Relaxed structures from a DFT study of Rh on C's site in C (Fd-3m)

They can include metastable forms and reference structures, such as a clean host or a free molecule. Learned potentials proposed many of the starting structures, and made any amorphous part.

A periodic cell (C279Rh, charge -1), relaxed in r2SCAN:
280
Lattice="0 -7.1195 10.6792 -7.1195 -10.6792 0 10.6792 0 -7.1195" pbc="T T T"
C 9.329 -1.36 -6.682
C 4.89 -7.549 -5.795
C 6.675 -5.78 -5.787
C 8.452 -4.01 -5.781
C 8.457 -0.446 -5.785
C 3.01 -9.248 -5.686
C 2.208 -10.226 -4.87
C 3.988 -8.428 -4.87
C 5.779 -6.669 -4.9
C 7.561 -4.896 -4.895
C 5.783 -3.114 -4.894
C 9.344 -3.125 -4.89
C 7.567 -1.336 -4.895
C 3.115 -11.139 -3.988
C 4.891 -9.351 -3.993
C 1.316 -9.349 -3.982
C 6.666 -7.566 -4.009
C 3.114 -7.542 -3.984
C 4.892 -5.778 -4.005
C 6.672 -4.004 -4.004
C 4.893 -2.225 -4.003
C 8.454 -2.227 -4.003
C 6.675 -0.446 -4.003
C 2.222 -12.017 -3.106
C 0.433 -10.233 -3.101
C 4.001 -10.237 -3.11
C 2.22 -8.451 -3.107
C 5.78 -8.456 -3.113
C 0.448 -6.673 -3.115
C 4.002 -6.662 -3.105
C 7.558 -6.678 -3.118
C 2.226 -4.892 -3.112
C 5.781 -4.892 -3.115
C 4.002 -3.112 -3.112
C 7.562 -3.115 -3.115
C 5.783 -1.335 -3.113
C 3.112 -12.912 -2.217
C -2.226 -11.122 -2.225
C 1.329 -11.126 -2.218
C 4.896 -11.122 -2.224
C -0.451 -9.344 -2.218
C 3.111 -9.343 -2.222
C 1.334 -7.562 -2.22
C 4.891 -7.562 -2.224
C -0.44 -5.783 -2.224
C 3.115 -5.779 -2.218
C 6.67 -5.784 -2.228
C 1.338 -4.007 -2.223
C 4.892 -4.003 -2.223
C 8.451 -4.006 -2.227
C 3.11 -2.222 -2.22
C 6.672 -2.225 -2.224
C 2.219 -13.794 -1.335
C 0.44 -12.014 -1.332
C 4.004 -12.003 -1.343
C -1.341 -10.233 -1.33
C 2.221 -10.232 -1.333
C 5.785 -10.231 -1.335
C 0.442 -8.452 -1.331
C 4.002 -8.454 -1.334
C 7.562 -8.455 -1.337
C -3.102 -8.442 -1.345
C -1.329 -6.669 -1.336
C 2.224 -6.673 -1.331
C 5.78 -6.675 -1.338
C 0.448 -4.895 -1.332
C 4.005 -4.894 -1.33
C 7.561 -4.895 -1.339
C 2.224 -3.118 -1.328
C 5.783 -3.114 -1.334
C 3.995 -1.331 -1.329
C 3.112 -14.676 -0.454
C 4.894 -12.88 -0.467
C 6.668 -7.563 -0.452
C -3.971 -7.519 -0.455
C 8.45 -5.783 -0.452
C 1.331 -12.903 -0.444
C -4.018 -11.114 -0.434
C -0.45 -11.124 -0.442
C 3.111 -11.119 -0.447
C -2.229 -9.341 -0.445
C 1.332 -9.342 -0.443
C 4.893 -9.342 -0.446
C -0.446 -7.563 -0.443
C 3.114 -7.564 -0.443
C -2.213 -5.771 -0.445
C 1.336 -5.786 -0.441
C 4.896 -5.786 -0.444
C -0.441 -4.005 -0.441
C 3.119 -4.01 -0.438
C 6.674 -4.006 -0.446
C 1.335 -2.238 -0.433
C 4.893 -2.227 -0.441
C 0.444 -13.794 0.445
C 4.006 -13.751 0.403
C -1.338 -12.014 0.447
C 2.22 -12.006 0.442
C 5.787 -12.002 0.436
Rh -6.444 -10.233 0.443
C -3.124 -10.234 0.447
C 0.441 -10.232 0.446
C 4.003 -10.23 0.443
C -1.338 -8.453 0.446
C 2.223 -8.454 0.446
C 5.783 -8.455 0.442
C -4.869 -8.388 0.401
C -3.097 -6.652 0.438
C 0.445 -6.675 0.448
C 4.006 -6.677 0.446
C 7.556 -6.678 0.431
C -1.329 -4.891 0.446
C 5.791 -4.902 0.447
C 9.343 -4.892 0.435
C 2.227 -4.9 0.451
C 0.446 -3.123 0.455
C 4.025 -3.138 0.455
C 2.252 -1.399 0.49
C 1.336 -14.682 1.332
C -3.969 -12.949 1.347
C -0.445 -12.904 1.335
C 3.112 -12.89 1.323
C -2.227 -11.126 1.339
C 1.331 -11.119 1.333
C 4.894 -11.118 1.33
C -4.02 -9.353 1.325
C -0.448 -9.343 1.336
C 3.114 -9.342 1.334
C 6.673 -9.344 1.333
C -2.228 -7.562 1.333
C 1.334 -7.566 1.336
C 4.896 -7.566 1.334
C 8.437 -7.561 1.313
C -0.445 -5.787 1.338
C 3.117 -5.79 1.338
C 6.679 -5.789 1.333
C 10.236 -5.77 1.317
C 1.338 -4.016 1.345
C 4.908 -4.019 1.337
C -0.442 -2.243 1.351
C -5.64 -11.392 1.604
C 4.022 -15.483 2.134
C -1.328 -13.8 2.226
C 2.223 -13.783 2.219
C -3.101 -12.026 2.237
C 0.442 -12.01 2.224
C 4.003 -12.006 2.218
C -1.338 -10.233 2.225
C 2.223 -10.231 2.223
C 5.783 -10.233 2.222
C -3.127 -8.458 2.22
C 0.443 -8.454 2.225
C 4.006 -8.455 2.225
C 7.562 -8.458 2.221
C -1.337 -6.678 2.226
C 2.226 -6.679 2.227
C 5.789 -6.679 2.224
C 9.329 -6.684 2.199
C 0.446 -4.904 2.232
C 4.012 -4.905 2.229
C 7.57 -4.897 2.224
C 2.232 -3.145 2.248
C -6.657 -12.104 2.316
C -4.868 -10.277 2.289
C 1.34 -16.465 3.113
C -0.441 -14.685 3.114
C 3.116 -14.666 3.098
C -2.216 -12.91 3.119
C 1.331 -12.896 3.11
C 4.893 -12.894 3.106
C -0.446 -11.122 3.114
C 3.113 -11.12 3.111
C 6.669 -11.127 3.114
C 8.437 -9.366 3.12
C -2.227 -9.345 3.116
C 1.334 -9.343 3.114
C 4.896 -9.344 3.113
C -0.446 -7.566 3.116
C 3.117 -7.567 3.115
C 6.678 -7.567 3.113
C -2.23 -5.789 3.115
C 1.337 -5.792 3.119
C 4.9 -5.79 3.115
C -0.447 -4.019 3.126
C 3.122 -4.022 3.123
C -5.792 -12.978 3.187
C -3.969 -11.133 3.158
C -1.329 -15.577 4.003
C 2.209 -15.55 4.012
C -3.109 -13.8 4.008
C 0.437 -13.782 4.004
C 4.001 -13.784 3.995
C -4.888 -12.033 4.029
C -1.332 -12.013 4.008
C 2.223 -12.009 4.001
C 5.781 -12.012 4.001
C -3.096 -10.24 4.026
C 0.445 -10.233 4.004
C 4.004 -10.233 4.002
C 7.554 -10.246 4.004
C -1.337 -8.455 4.003
C 2.226 -8.456 4.004
C 5.787 -8.456 4.003
C 0.445 -6.679 4.006
C 4.01 -6.68 4.005
C 7.571 -6.676 4.002
C -1.339 -4.903 4.006
C 2.229 -4.908 4.013
C 0.447 -3.159 4.046
C -0.437 -16.465 4.891
C -2.218 -14.686 4.893
C 1.318 -14.662 4.889
C -3.997 -12.909 4.904
C -0.446 -12.899 4.893
C 3.113 -12.898 4.891
C -2.213 -11.123 4.906
C 1.335 -11.122 4.892
C 4.894 -11.121 4.893
C -4.003 -9.344 4.897
C -0.444 -9.344 4.894
C 3.116 -9.345 4.893
C 6.674 -9.346 4.895
C -2.228 -7.566 4.892
C 1.337 -7.567 4.894
C 4.899 -7.567 4.893
C -0.447 -5.79 4.896
C 3.12 -5.791 4.895
C 1.335 -4.029 4.915
C -3.106 -15.575 5.778
C 0.444 -15.571 5.786
C -4.889 -13.794 5.784
C -1.332 -13.793 5.785
C 2.222 -13.785 5.785
C -3.108 -12.014 5.791
C 0.446 -12.014 5.782
C 4.003 -12.01 5.783
C -1.328 -10.236 5.788
C 2.225 -10.233 5.783
C 0.446 -8.455 5.783
C 4.006 -8.455 5.783
C -1.338 -6.677 5.781
C 2.228 -6.678 5.784
C 5.793 -6.675 5.778
C 0.445 -4.906 5.792
C -2.21 -16.464 6.662
C -3.997 -14.68 6.665
C -0.443 -14.682 6.674
C -2.22 -12.903 6.676
C 1.337 -12.9 6.675
C -4.001 -11.118 6.674
C -0.439 -11.128 6.671
C 3.114 -11.122 6.675
C -2.223 -9.343 6.671
C 1.336 -9.346 6.671
C -0.446 -7.565 6.671
C 3.12 -7.565 6.67
C 1.338 -5.787 6.672
C -3.094 -17.347 7.542
C -4.887 -15.556 7.539
C -1.33 -15.571 7.563
C -3.11 -13.789 7.562
C -1.33 -12.015 7.564
C -3.112 -10.231 7.563
C 0.447 -10.245 7.556
C -1.336 -8.457 7.557
C 2.224 -8.453 7.561
C 0.443 -6.672 7.559
C -3.968 -16.454 8.411
C -5.792 -14.61 8.381
C -4 -12.889 8.447
C -0.442 -9.366 8.434
C 1.334 -7.557 8.442
C -2.216 -14.677 8.451
C -2.222 -11.123 8.453
C -4.867 -17.312 9.28
C -4.89 -13.765 9.322
C -3.111 -12.008 9.341
C -1.335 -10.241 9.343
C 0.431 -8.48 9.32
C -5.638 -16.194 9.963
C -0.549 -7.662 10.136

A periodic cell (C279Rh, charge +1), relaxed in r2SCAN:
280
Lattice="0 -7.1195 10.6792 -7.1195 -10.6792 0 10.6792 0 -7.1195" pbc="T T T"
Rh 4.004 -10.235 -6.675
C 9.303 -1.377 -6.687
C 4.891 -7.549 -5.787
C 6.675 -5.78 -5.785
C 8.451 -4.008 -5.784
C 8.44 -0.444 -5.787
C 2.952 -9.182 -5.624
C 2.182 -10.221 -4.854
C 3.99 -8.412 -4.855
C 5.784 -6.669 -4.894
C 7.564 -4.894 -4.893
C 5.782 -3.115 -4.894
C 9.343 -3.12 -4.893
C 7.559 -1.337 -4.894
C 3.115 -11.122 -3.991
C 1.3 -9.337 -3.97
C 4.891 -9.344 -3.992
C 6.672 -7.564 -4.006
C 3.106 -7.529 -3.971
C 4.893 -5.778 -4.002
C 6.674 -4.003 -4.005
C 4.893 -2.225 -4.004
C 8.454 -2.224 -4.006
C 6.67 -0.445 -4.002
C 2.223 -12.015 -3.11
C 0.428 -10.233 -3.098
C 4.003 -10.232 -3.107
C 5.783 -8.452 -3.112
C 2.215 -8.445 -3.099
C 0.443 -6.671 -3.112
C 4.001 -6.656 -3.099
C 7.562 -6.675 -3.116
C 2.224 -4.89 -3.111
C 5.784 -4.891 -3.114
C 4.004 -3.114 -3.113
C 7.564 -3.114 -3.115
C 5.785 -1.337 -3.115
C 3.114 -12.907 -2.221
C -2.22 -11.124 -2.227
C 1.331 -11.123 -2.219
C 4.895 -11.123 -2.222
C -0.453 -9.342 -2.215
C 3.11 -9.34 -2.219
C 1.329 -7.558 -2.215
C 4.89 -7.56 -2.222
C -0.444 -5.783 -2.224
C 3.114 -5.775 -2.215
C 6.672 -5.784 -2.227
C 1.335 -4.006 -2.225
C 4.895 -4.003 -2.223
C 8.454 -4.005 -2.227
C 3.115 -2.224 -2.223
C 6.676 -2.225 -2.225
C 2.223 -13.795 -1.335
C 0.444 -12.015 -1.333
C 4.003 -12.01 -1.337
C -1.336 -10.234 -1.33
C 2.221 -10.233 -1.331
C 5.783 -10.233 -1.334
C 0.441 -8.451 -1.329
C 4.001 -8.452 -1.333
C 7.56 -8.454 -1.339
C -3.1 -8.446 -1.341
C -1.331 -6.67 -1.334
C 2.223 -6.67 -1.329
C 5.779 -6.674 -1.339
C 0.446 -4.896 -1.334
C 4.005 -4.891 -1.33
C 7.564 -4.895 -1.338
C 2.227 -3.118 -1.334
C 5.787 -3.115 -1.335
C 4.01 -1.336 -1.335
C 4.895 -12.895 -0.454
C 6.664 -7.565 -0.455
C -3.972 -7.529 -0.451
C 8.451 -5.786 -0.452
C 3.114 -14.682 -0.45
C 1.334 -12.905 -0.444
C -3.99 -11.122 -0.442
C -0.444 -11.124 -0.443
C 3.112 -11.123 -0.445
C -2.221 -9.341 -0.444
C 1.333 -9.342 -0.442
C 4.89 -9.344 -0.446
C -0.445 -7.561 -0.442
C 3.112 -7.563 -0.442
C -2.217 -5.775 -0.446
C 1.335 -5.784 -0.441
C 4.893 -5.785 -0.444
C -0.445 -4.008 -0.446
C 3.118 -4.007 -0.441
C 6.676 -4.006 -0.446
C 1.334 -2.238 -0.442
C 4.901 -2.228 -0.444
C 0.446 -13.796 0.445
C 4.005 -13.778 0.427
C -1.331 -12.015 0.446
C 2.222 -12.012 0.444
C 5.784 -12.01 0.44
C -3.106 -10.234 0.447
C 0.444 -10.233 0.446
C 4.001 -10.234 0.443
C -1.333 -8.452 0.447
C 2.223 -8.454 0.447
C 5.778 -8.456 0.441
C -4.855 -8.413 0.432
C -3.099 -6.657 0.444
C 0.445 -6.673 0.448
C 4.004 -6.675 0.446
C 7.548 -6.678 0.427
C -1.331 -4.893 0.446
C 2.227 -4.897 0.448
C 5.788 -4.9 0.444
C 9.343 -4.895 0.439
C 0.447 -3.123 0.446
C 4.022 -3.13 0.448
C 2.267 -1.375 0.46
C 1.335 -14.686 1.334
C -3.969 -12.938 1.343
C -0.443 -12.906 1.336
C 3.113 -12.899 1.33
C -2.217 -11.126 1.338
C 1.334 -11.122 1.334
C 4.891 -11.124 1.332
C -3.991 -9.345 1.334
C -0.444 -9.342 1.336
C 3.113 -9.344 1.334
C 6.664 -9.349 1.329
C -2.221 -7.56 1.336
C 1.335 -7.564 1.336
C 4.891 -7.566 1.333
C 8.42 -7.573 1.3
C -0.444 -5.785 1.337
C 3.116 -5.787 1.337
C 6.672 -5.789 1.331
C 10.236 -5.787 1.319
C 1.338 -4.011 1.34
C 4.904 -4.015 1.336
C -0.443 -2.239 1.334
C -5.622 -11.286 1.498
C 4.017 -15.533 2.183
C -1.331 -13.798 2.225
C 2.223 -13.789 2.222
C -3.098 -12.022 2.233
C 0.445 -12.012 2.224
C 4.002 -12.011 2.222
C -1.331 -10.233 2.226
C 2.223 -10.233 2.224
C 5.778 -10.238 2.222
C -3.111 -8.452 2.226
C 0.446 -8.454 2.226
C 4.003 -8.456 2.224
C 7.548 -8.464 2.215
C -1.333 -6.674 2.227
C 2.225 -6.676 2.226
C 5.782 -6.678 2.223
C 9.303 -6.689 2.182
C 0.446 -4.898 2.228
C 4.009 -4.901 2.226
C 7.561 -4.896 2.222
C 2.234 -3.131 2.234
C -6.662 -12.055 2.267
C -4.854 -10.246 2.266
C 1.321 -16.467 3.115
C -0.447 -14.684 3.114
C 3.115 -14.67 3.115
C -5.778 -12.939 3.149
C -2.216 -12.908 3.118
C 1.331 -12.899 3.114
C 4.893 -12.899 3.111
C -3.971 -11.13 3.148
C -0.444 -11.123 3.115
C 3.113 -11.122 3.113
C 6.664 -11.132 3.112
C 8.419 -9.379 3.108
C -2.22 -9.343 3.117
C 1.335 -9.344 3.114
C 4.891 -9.346 3.113
C -0.443 -7.564 3.116
C 3.115 -7.566 3.114
C 6.668 -7.569 3.111
C -2.226 -5.785 3.115
C 1.336 -5.787 3.116
C 4.895 -5.788 3.114
C -0.445 -4.01 3.118
C 3.12 -4.015 3.12
C -1.336 -15.575 4.003
C 2.183 -15.533 4.016
C -3.111 -13.797 4.006
C 0.429 -13.779 4.004
C 4.002 -13.785 4.004
C -4.887 -12.021 4.019
C -1.335 -12.011 4.007
C 2.223 -12.011 4.003
C 5.779 -12.015 4.004
C 7.546 -10.251 4.003
C -3.1 -10.234 4.019
C 0.445 -10.234 4.004
C 4.003 -10.235 4.003
C -1.333 -8.453 4.004
C 2.225 -8.456 4.003
C 5.78 -8.458 4.003
C 0.446 -6.676 4.005
C 4.006 -6.678 4.004
C 7.556 -6.676 4.003
C -1.336 -4.897 4.005
C 2.227 -4.901 4.008
C 0.446 -3.132 4.021
C -0.449 -16.462 4.894
C -2.223 -14.685 4.893
C 1.301 -14.65 4.901
C -3.999 -12.907 4.901
C -0.452 -12.898 4.893
C 3.111 -12.896 4.897
C -2.219 -11.124 4.901
C 1.334 -11.122 4.893
C 4.892 -11.123 4.895
C -4.005 -9.344 4.896
C -0.444 -9.345 4.893
C 3.115 -9.345 4.893
C 6.668 -9.348 4.894
C -2.227 -7.565 4.892
C 1.336 -7.566 4.893
C 4.894 -7.567 4.893
C -0.445 -5.787 4.893
C 3.117 -5.788 4.894
C 1.337 -4.015 4.902
C -3.111 -15.575 5.78
C 0.43 -15.566 5.792
C -4.892 -13.795 5.784
C -1.338 -13.792 5.784
C 2.216 -13.777 5.792
C -3.112 -12.014 5.788
C 0.442 -12.013 5.781
C 4.003 -12.01 5.786
C -1.332 -10.237 5.783
C 2.226 -10.234 5.782
C 0.446 -8.456 5.781
C 4.005 -8.457 5.783
C -1.337 -6.676 5.78
C 2.227 -6.677 5.782
C 5.786 -6.675 5.781
C 0.445 -4.9 5.786
C -2.216 -16.463 6.666
C -3.999 -14.682 6.667
C -0.451 -14.678 6.678
C -2.225 -12.904 6.675
C 1.331 -12.895 6.679
C -4.006 -11.123 6.672
C -0.445 -11.131 6.667
C 3.114 -11.121 6.676
C -2.23 -9.348 6.665
C 1.335 -9.347 6.669
C -0.448 -7.568 6.667
C 3.119 -7.565 6.67
C 1.338 -5.786 6.67
C -3.098 -17.353 7.548
C -4.886 -15.568 7.549
C 0.445 -10.249 7.549
C -1.343 -8.463 7.548
C -1.335 -15.571 7.565
C -3.114 -13.793 7.563
C -1.335 -12.017 7.561
C -3.118 -10.236 7.56
C 2.227 -8.456 7.56
C 0.445 -6.677 7.556
C -3.97 -16.458 8.421
C -5.779 -14.65 8.419
C -4.003 -12.897 8.448
C -2.229 -11.13 8.448
C -0.451 -9.378 8.42
C 1.334 -7.564 8.441
C -2.218 -14.678 8.452
C -4.853 -17.341 9.304
C -4.889 -13.779 9.335
C -3.116 -12.014 9.341
C -1.342 -10.249 9.336
C 0.432 -8.496 9.304
C -5.623 -16.301 10.072
C -0.608 -7.727 10.072

A periodic cell (C279Rh, atomic moments summing to 0.8 μB), relaxed in r2SCAN:
280
Lattice="0 -7.1195 10.6792 -7.1195 -10.6792 0 10.6792 0 -7.1195" pbc="T T T"
C 9.313 -1.369 -6.685
C 4.891 -7.55 -5.791
C 6.676 -5.78 -5.786
C 8.452 -4.009 -5.783
C 8.448 -0.445 -5.785
C 2.976 -9.216 -5.653
C 2.193 -10.223 -4.86
C 3.988 -8.42 -4.862
C 5.782 -6.67 -4.897
C 7.563 -4.895 -4.894
C 5.783 -3.115 -4.894
C 9.344 -3.122 -4.891
C 7.563 -1.336 -4.894
C 3.115 -11.13 -3.989
C 1.307 -9.344 -3.975
C 4.891 -9.348 -3.993
C 6.67 -7.565 -4.008
C 3.111 -7.536 -3.977
C 4.893 -5.778 -4.003
C 6.674 -4.003 -4.004
C 4.893 -2.225 -4.003
C 8.455 -2.226 -4.004
C 6.672 -0.446 -4.002
C 2.223 -12.016 -3.108
C 0.431 -10.234 -3.099
C 4.002 -10.235 -3.109
C 5.782 -8.455 -3.113
C 2.218 -8.448 -3.102
C 0.446 -6.672 -3.113
C 4.002 -6.659 -3.102
C 7.561 -6.676 -3.117
C 2.225 -4.891 -3.111
C 5.783 -4.892 -3.115
C 4.003 -3.113 -3.112
C 7.564 -3.115 -3.115
C 5.784 -1.336 -3.113
C 3.113 -12.909 -2.219
C -2.223 -11.123 -2.226
C 1.331 -11.125 -2.219
C 4.896 -11.123 -2.223
C -0.452 -9.343 -2.216
C 3.111 -9.342 -2.22
C 1.332 -7.56 -2.217
C 4.891 -7.562 -2.223
C -0.442 -5.783 -2.224
C 3.115 -5.777 -2.216
C 6.672 -5.784 -2.227
C 1.336 -4.006 -2.224
C 4.894 -4.003 -2.223
C 8.453 -4.005 -2.227
C 3.113 -2.223 -2.221
C 6.675 -2.225 -2.225
C 2.222 -13.795 -1.335
C 0.443 -12.015 -1.332
C 4.005 -12.007 -1.34
C -1.338 -10.233 -1.33
C 2.222 -10.233 -1.332
C 5.785 -10.232 -1.334
C 0.442 -8.452 -1.33
C 4.002 -8.453 -1.333
C 7.562 -8.455 -1.338
C -3.099 -8.444 -1.343
C -1.329 -6.67 -1.335
C 2.224 -6.672 -1.33
C 5.78 -6.675 -1.339
C 0.447 -4.895 -1.333
C 4.005 -4.892 -1.33
C 7.563 -4.895 -1.339
C 2.226 -3.117 -1.331
C 5.786 -3.114 -1.334
C 4.003 -1.333 -1.332
C 3.114 -14.68 -0.452
C 4.895 -12.889 -0.46
C 6.666 -7.564 -0.454
C -3.969 -7.523 -0.452
C 8.451 -5.784 -0.452
C 1.333 -12.904 -0.444
C -4.003 -11.118 -0.438
C -0.446 -11.124 -0.442
C 3.112 -11.121 -0.446
C -2.224 -9.341 -0.444
C 1.333 -9.343 -0.443
C 4.892 -9.343 -0.446
C -0.445 -7.562 -0.442
C 3.114 -7.564 -0.443
C -2.214 -5.773 -0.445
C 1.336 -5.785 -0.441
C 4.895 -5.786 -0.444
C -0.443 -4.006 -0.444
C 3.119 -4.008 -0.44
C 6.675 -4.006 -0.446
C 1.334 -2.237 -0.437
C 4.897 -2.227 -0.443
C 0.446 -13.795 0.445
C 4.006 -13.765 0.416
C -1.334 -12.015 0.447
C 2.222 -12.01 0.444
C 5.786 -12.006 0.439
Rh -6.563 -10.23 0.441
C -3.114 -10.234 0.447
C 0.444 -10.233 0.446
C 4.002 -10.232 0.443
C -1.335 -8.452 0.447
C 2.224 -8.454 0.446
C 5.781 -8.456 0.441
C -4.858 -8.4 0.417
C -3.097 -6.654 0.441
C 0.446 -6.675 0.448
C 4.005 -6.676 0.446
C 7.552 -6.678 0.429
C -1.33 -4.892 0.446
C 2.227 -4.898 0.449
C 5.79 -4.901 0.445
C 9.343 -4.894 0.438
C 0.446 -3.122 0.451
C 4.024 -3.134 0.452
C 2.261 -1.386 0.475
C 1.336 -14.684 1.334
C -3.968 -12.944 1.344
C -0.443 -12.905 1.335
C 3.113 -12.895 1.327
C -2.222 -11.126 1.338
C 1.333 -11.121 1.334
C 4.892 -11.121 1.331
C -4.004 -9.349 1.329
C -0.445 -9.343 1.336
C 3.114 -9.343 1.335
C 6.669 -9.346 1.331
C -2.223 -7.561 1.335
C 1.335 -7.565 1.336
C 4.894 -7.566 1.334
C 8.428 -7.566 1.306
C -0.444 -5.786 1.337
C 3.117 -5.789 1.337
C 6.675 -5.789 1.332
C 10.236 -5.779 1.319
C 1.338 -4.013 1.342
C 4.906 -4.017 1.336
C -0.443 -2.241 1.342
C -5.628 -11.342 1.554
C 4.02 -15.509 2.159
C -1.329 -13.799 2.225
C 2.224 -13.787 2.221
C -3.099 -12.024 2.235
C 0.444 -12.012 2.224
C 4.003 -12.009 2.221
C -1.334 -10.233 2.226
C 2.224 -10.232 2.224
C 5.781 -10.236 2.222
C -3.118 -8.456 2.223
C 0.445 -8.454 2.225
C 4.004 -8.455 2.224
C 7.555 -8.461 2.218
C -1.335 -6.676 2.226
C 2.226 -6.678 2.226
C 5.785 -6.678 2.224
C 9.315 -6.687 2.191
C 0.446 -4.901 2.229
C 4.01 -4.903 2.227
C 7.566 -4.897 2.223
C 2.233 -3.138 2.24
C -6.66 -12.079 2.29
C -4.86 -10.261 2.276
C 1.33 -16.466 3.114
C -0.444 -14.685 3.114
C 3.116 -14.669 3.107
C -2.216 -12.909 3.119
C 1.332 -12.898 3.112
C 4.893 -12.897 3.109
C -0.444 -11.123 3.114
C 3.114 -11.121 3.112
C 6.667 -11.13 3.113
C 8.427 -9.373 3.115
C -2.223 -9.345 3.117
C 1.335 -9.344 3.114
C 4.894 -9.345 3.113
C -0.444 -7.565 3.115
C 3.116 -7.566 3.115
C 6.673 -7.568 3.112
C -2.228 -5.787 3.115
C 1.337 -5.79 3.118
C 4.898 -5.789 3.115
C -0.445 -4.014 3.122
C 3.121 -4.018 3.121
C -5.785 -12.957 3.167
C -3.969 -11.131 3.154
C -1.332 -15.576 4.003
C 2.195 -15.542 4.015
C -3.109 -13.799 4.007
C 0.433 -13.781 4.004
C 4.002 -13.785 4
C -4.887 -12.027 4.024
C -1.333 -12.012 4.007
C 2.224 -12.01 4.003
C 5.781 -12.014 4.003
C -3.098 -10.237 4.022
C 0.446 -10.233 4.004
C 4.004 -10.234 4.003
C 7.55 -10.249 4.004
C -1.334 -8.454 4.004
C 2.226 -8.456 4.004
C 5.784 -8.457 4.003
C 0.445 -6.678 4.005
C 4.008 -6.679 4.004
C 7.564 -6.676 4.003
C -1.337 -4.9 4.005
C 2.228 -4.904 4.01
C 0.447 -3.144 4.032
C -0.443 -16.464 4.893
C -2.22 -14.686 4.894
C 1.31 -14.656 4.895
C -3.998 -12.908 4.902
C -0.449 -12.898 4.893
C 3.112 -12.897 4.894
C -2.215 -11.123 4.903
C 1.335 -11.122 4.893
C 4.893 -11.122 4.894
C -4.003 -9.344 4.896
C -0.444 -9.344 4.893
C 3.116 -9.345 4.893
C 6.671 -9.347 4.895
C -2.227 -7.566 4.892
C 1.337 -7.566 4.893
C 4.897 -7.567 4.893
C -0.446 -5.788 4.894
C 3.119 -5.79 4.894
C 1.336 -4.021 4.908
C -3.109 -15.575 5.779
C 0.437 -15.568 5.789
C -4.89 -13.795 5.784
C -1.335 -13.792 5.785
C 2.22 -13.781 5.789
C -3.11 -12.014 5.789
C 0.445 -12.014 5.782
C 4.003 -12.01 5.785
C -1.33 -10.236 5.786
C 2.226 -10.234 5.783
C 0.446 -8.456 5.782
C 4.006 -8.456 5.783
C -1.337 -6.676 5.781
C 2.228 -6.677 5.782
C 5.79 -6.675 5.779
C 0.446 -4.902 5.788
C -2.212 -16.464 6.664
C -3.998 -14.681 6.666
C -0.447 -14.681 6.676
C -2.222 -12.903 6.675
C 1.334 -12.898 6.677
C -4.003 -11.121 6.673
C -0.442 -11.13 6.67
C 3.114 -11.121 6.676
C -2.226 -9.346 6.669
C 1.336 -9.346 6.67
C -0.447 -7.566 6.669
C 3.12 -7.565 6.67
C 1.338 -5.786 6.671
C -3.095 -17.35 7.545
C -4.886 -15.562 7.544
C -1.332 -15.571 7.564
C -3.111 -13.791 7.562
C -1.333 -12.016 7.563
C -3.114 -10.233 7.562
C 0.446 -10.247 7.553
C -1.339 -8.46 7.553
C 2.226 -8.454 7.561
C 0.444 -6.674 7.558
C -3.967 -16.457 8.415
C -5.785 -14.631 8.401
C -4.001 -12.893 8.448
C -0.446 -9.372 8.427
C 1.334 -7.56 8.442
C -2.217 -14.678 8.451
C -2.225 -11.127 8.451
C -4.857 -17.327 9.292
C -4.889 -13.772 9.329
C -3.113 -12.011 9.341
C -1.339 -10.245 9.34
C 0.431 -8.488 9.312
C -5.62 -16.24 10.01
C -0.583 -7.697 10.105
